Relaxed structures: CoTi2S4

Films of CoTi2S4 with (010) faces were cut to different thicknesses. Each has the bulk's composition, and bare surfaces. The in-plane lattice was held at the bulk's, and all atoms relaxed.

The (010) surface of CoTi2S4 (C2/m), 5.0 Å film, spin-polarized, relaxed in PBEsol:
21
Lattice="10.9556 0 0 -0.0748 5.711 0 0 0 16.3127" pbc="T T F"
S 6.905 1.409 6.15
S 3.975 4.302 6.15
S 1.381 0.632 6.447
S 9.5 5.079 6.447
Ti 2.66 2.557 6.807
Ti 8.221 3.154 6.807
Co 5.44 2.855 6.969
Co 0 0 8.156
Ti 8.172 0.292 8.156
S 4.275 1.458 8.156
S 9.763 2.091 8.156
S 1.118 3.62 8.156
S 6.606 4.253 8.156
Ti 2.709 5.419 8.156
Co 5.44 2.855 9.343
Ti 2.66 2.557 9.506
Ti 8.221 3.154 9.506
S 1.381 0.632 9.866
S 9.5 5.079 9.866
S 6.905 1.409 10.163
S 3.975 4.302 10.163

The (010) surface of CoTi2S4 (C2/m), 5.0 Å film, spin-polarized, relaxed in r2SCAN (doubtful):
21
Lattice="11.0857 0.0184 0 -0.066 5.8336 0 0 0 16.3127" pbc="T T F"
S 7.048 1.513 6.121
S 3.971 4.339 6.121
S 1.506 0.648 6.352
S 9.514 5.205 6.352
Ti 2.738 2.537 6.792
Ti 8.282 3.315 6.792
Co 5.51 2.926 6.981
Co 0 0 8.156
Ti 8.327 0.374 8.156
S 4.344 1.42 8.156
S 9.827 2.219 8.156
S 1.192 3.633 8.156
S 6.676 4.432 8.156
Ti 2.692 5.478 8.156
Co 5.51 2.926 9.331
Ti 2.738 2.537 9.521
Ti 8.282 3.315 9.521
S 1.506 0.648 9.96
S 9.514 5.205 9.96
S 7.048 1.513 10.192
S 3.971 4.339 10.192

The (010) surface of CoTi2S4 (C2/m), 6.6 Å film, relaxed in PBEsol:
28
Lattice="10.9556 0 0 -0.0748 5.711 0 0 0 17.969" pbc="T T F"
S 6.783 1.253 6.312
S 4.098 4.458 6.312
S 1.403 0.844 6.37
S 9.477 4.867 6.37
Ti 2.644 2.745 6.871
Co 5.44 2.855 6.877
Ti 8.236 2.966 6.871
Co 0 0 8.014
Ti 8.11 0.114 8.009
Ti 2.77 5.597 8.009
S 9.728 1.889 8.174
S 1.153 3.822 8.174
S 4.198 1.86 8.277
S 6.683 3.851 8.277
S 1.242 0.995 9.692
S 9.638 4.716 9.692
S 6.668 0.967 9.795
S 4.213 4.744 9.795
Ti 8.285 2.741 9.96
Co 5.44 2.855 9.955
Ti 2.595 2.97 9.96
Co 0 0 11.092
Ti 2.796 0.11 11.098
Ti 8.085 5.601 11.098
S 4.037 2.011 11.599
S 6.844 3.7 11.599
S 9.613 1.603 11.657
S 1.267 4.108 11.657

The (010) surface of CoTi2S4 (C2/m), 6.6 Å film, relaxed in r2SCAN:
28
Lattice="11.0857 0.0184 0 -0.066 5.8336 0 0 0 17.969" pbc="T T F"
S 1.447 0.881 6.338
S 6.886 1.338 6.269
S 4.134 4.514 6.269
S 9.573 4.971 6.338
Ti 2.675 2.798 6.859
Co 5.51 2.926 6.88
Ti 8.345 3.054 6.859
Co 0 0 7.985
Ti 8.188 0.142 7.956
Ti 2.831 5.71 7.956
S 9.804 1.914 8.162
S 1.215 3.938 8.162
S 4.23 1.903 8.263
S 6.79 3.949 8.263
S 1.28 1.023 9.706
S 9.74 4.829 9.706
S 6.791 1.03 9.807
S 4.228 4.822 9.807
Ti 8.407 2.803 10.013
Co 5.51 2.926 9.984
Ti 2.612 3.049 10.013
Co 0 0 11.089
Ti 2.835 0.128 11.11
Ti 8.185 5.724 11.11
S 4.063 2.045 11.631
S 6.957 3.807 11.631
S 9.71 1.606 11.7
S 1.31 4.246 11.7

The (010) surface of CoTi2S4 (C2/m), 8.3 Å film, spin-polarized, relaxed in PBEsol (doubtful):
35
Lattice="10.9556 0 0 -0.0748 5.711 0 0 0 19.6253" pbc="T T F"
S 6.85 1.28 6.284
S 4.031 4.431 6.284
S 1.367 0.79 6.409
S 9.513 4.921 6.409
Ti 2.62 2.707 6.862
Co 5.44 2.855 6.876
Ti 8.261 3.004 6.862
Co 0 0 8.093
Ti 8.164 0.157 8.098
Ti 2.717 5.554 8.098
S 4.201 1.747 8.194
S 9.773 1.961 8.177
S 1.108 3.75 8.177
S 6.68 3.964 8.194
S 1.25 0.81 9.813
S 6.748 1.052 9.813
Ti 2.605 2.82 9.813
Co 5.44 2.855 9.813
Ti 8.276 2.891 9.813
S 4.133 4.659 9.813
S 9.631 4.901 9.813
S 4.201 1.747 11.432
S 9.773 1.961 11.448
S 1.108 3.75 11.448
S 6.68 3.964 11.432
Co 0 0 11.533
Ti 8.164 0.157 11.527
Ti 2.717 5.554 11.527
Co 5.44 2.855 12.749
Ti 2.62 2.707 12.763
Ti 8.261 3.004 12.763
S 1.367 0.79 13.216
S 9.513 4.921 13.216
S 6.85 1.28 13.341
S 4.031 4.431 13.341
